Relaxed structures: CuSe

The crystal structure of CuSe was changed from P63/mmc to NiAs type or P4/nmm. The composition was held, and the atoms and the lattice relaxed within each structure's symmetry.

CuSe (P63/mmc), started as NiAs type, relaxed in PBE+D3(BJ) (GPAW):
{"group": "P6_3/mmc", "cell": {"a": 3.819, "c": 5.224}, "sites": [["Cu", "2a", 0, 0, 0], ["Se", "2c", "1/3", "2/3", 0.25]]}
